Relaxed structures: InAlSb2

One point defect at a time was put into InAlSb2: In-on-Al antisite; Sb vacancy (next to 1 Al and 3 In); Al-on-Sb antisite (next to 1 Al and 3 In). The perfect cell has 36 atoms. Its lattice was held, and the atoms relaxed.

A neutral In-on-Al antisite in InAlSb2 (P3m1), 36-atom cell, relaxed in r2SCAN (VASP):
{"group": "R3m", "cell": {"a": 13.461, "c": 22.204}, "sites": [["Al", "3a", 0, 0, 0.2265], ["Al", "3a", 0, 0, 0.5597], ["Al", "18c", 0.0013, 0.3334, 0.2267], ["In", "3a", 0, 0, 0.8935], ["In", "9b", 0.2213, 0.4426, 0.3908], ["In", "9b", 0.2216, 0.4431, 0.7268], ["In", "9b", 0.2221, 0.4442, 0.0588], ["Sb", "3a", 0, 0, 0.1057], ["Sb", "3a", 0, 0, 0.439], ["Sb", "3a", 0, 0, 0.767], ["Sb", "9b", 0.2175, 0.435, 0.5996], ["Sb", "9b", 0.222, 0.4441, 0.2634], ["Sb", "9b", 0.2222, 0.4444, 0.9308], ["Sb", "18c", 0.0002, 0.3341, 0.1063]]}

A neutral In-on-Al antisite in InAlSb2 (P3m1), 36-atom cell, relaxed in PBEsol (Quantum ESPRESSO):
{"group": "R3m", "cell": {"a": 13.385, "c": 22.044}, "sites": [["Al", "3a", 0, 0, 0.2267], ["Al", "3a", 0, 0, 0.5599], ["Al", "18c", 0.0012, 0.3334, 0.2269], ["In", "3a", 0, 0, 0.8936], ["In", "9b", 0.2213, 0.4426, 0.3908], ["In", "9b", 0.2216, 0.4432, 0.7268], ["In", "9b", 0.2221, 0.4442, 0.0587], ["Sb", "3a", 0, 0, 0.1056], ["Sb", "3a", 0, 0, 0.439], ["Sb", "3a", 0, 0, 0.7669], ["Sb", "9b", 0.2176, 0.4352, 0.5995], ["Sb", "9b", 0.2221, 0.4441, 0.2633], ["Sb", "9b", 0.2222, 0.4443, 0.9307], ["Sb", "18c", 0.0002, 0.3341, 0.1063]]}

A neutral Sb vacancy (next to 1 Al and 3 In) in InAlSb2 (P3m1), 36-atom cell, spin-polarized, relaxed in r2SCAN (VASP):
{"group": "R3m", "cell": {"a": 13.461, "c": 22.204}, "sites": [["Al", "3a", 0, 0, 0.2512], ["Al", "3a", 0, 0, 0.5609], ["Al", "3a", 0, 0, 0.8867], ["Al", "18c", 0.0005, 0.3349, 0.2247], ["In", "9b", 0.171, 0.0855, 0.0594], ["In", "9b", 0.2205, 0.441, 0.0631], ["In", "9b", 0.2207, 0.4414, 0.3911], ["Sb", "3a", 0, 0, 0.4399], ["Sb", "3a", 0, 0, 0.7673], ["Sb", "9b", 0.2186, 0.1093, 0.9298], ["Sb", "9b", 0.22, 0.4399, 0.9325], ["Sb", "9b", 0.2218, 0.4436, 0.2632], ["Sb", "18c", 0.0146, 0.3412, 0.7704]]}

A neutral Sb vacancy (next to 1 Al and 3 In) in InAlSb2 (P3m1), 36-atom cell, spin-polarized, relaxed in PBEsol (Quantum ESPRESSO):
{"group": "R3m", "cell": {"a": 13.385, "c": 22.044}, "sites": [["Al", "3a", 0, 0, 0.2513], ["Al", "3a", 0, 0, 0.5611], ["Al", "3a", 0, 0, 0.8865], ["Al", "18c", 0.0001, 0.3348, 0.2247], ["In", "9b", 0.1672, 0.0836, 0.0598], ["In", "9b", 0.2202, 0.4403, 0.0635], ["In", "9b", 0.2204, 0.4408, 0.3908], ["Sb", "3a", 0, 0, 0.4398], ["Sb", "3a", 0, 0, 0.7666], ["Sb", "9b", 0.2181, 0.1091, 0.9303], ["Sb", "9b", 0.2197, 0.4394, 0.9328], ["Sb", "9b", 0.2216, 0.4433, 0.2628], ["Sb", "18c", 0.0164, 0.3417, 0.7701]]}

A neutral Al-on-Sb antisite (next to 1 Al and 3 In) in InAlSb2 (P3m1), 36-atom cell, spin-polarized, relaxed in r2SCAN (VASP):
{"group": "R3m", "cell": {"a": 13.461, "c": 22.204}, "sites": [["Al", "3a", 0, 0, 0.1129], ["Al", "3a", 0, 0, 0.2267], ["Al", "3a", 0, 0, 0.5606], ["Al", "3a", 0, 0, 0.8911], ["Al", "18c", 0.0023, 0.3345, 0.8933], ["In", "9b", 0.2058, 0.1029, 0.0562], ["In", "9b", 0.2213, 0.4426, 0.0608], ["In", "9b", 0.2216, 0.4432, 0.3913], ["Sb", "3a", 0, 0, 0.4401], ["Sb", "3a", 0, 0, 0.7708], ["Sb", "9b", 0.2218, 0.1109, 0.2666], ["Sb", "9b", 0.2218, 0.4436, 0.2637], ["Sb", "9b", 0.222, 0.4441, 0.5955], ["Sb", "18c", 0.006, 0.3363, 0.7725]]}

A neutral Al-on-Sb antisite (next to 1 Al and 3 In) in InAlSb2 (P3m1), 36-atom cell, spin-polarized, relaxed in PBEsol (Quantum ESPRESSO):
{"group": "R3m", "cell": {"a": 13.385, "c": 22.044}, "sites": [["Al", "3a", 0, 0, 0.1138], ["Al", "3a", 0, 0, 0.228], ["Al", "3a", 0, 0, 0.561], ["Al", "3a", 0, 0, 0.8906], ["Al", "18c", 0.0027, 0.3349, 0.8935], ["In", "9b", 0.2042, 0.1021, 0.0554], ["In", "9b", 0.2211, 0.4421, 0.0615], ["In", "9b", 0.2213, 0.4426, 0.3912], ["Sb", "3a", 0, 0, 0.4403], ["Sb", "3a", 0, 0, 0.7701], ["Sb", "9b", 0.2217, 0.4434, 0.2635], ["Sb", "9b", 0.2218, 0.1109, 0.2672], ["Sb", "9b", 0.222, 0.4441, 0.5949], ["Sb", "18c", 0.0073, 0.3367, 0.7724]]}
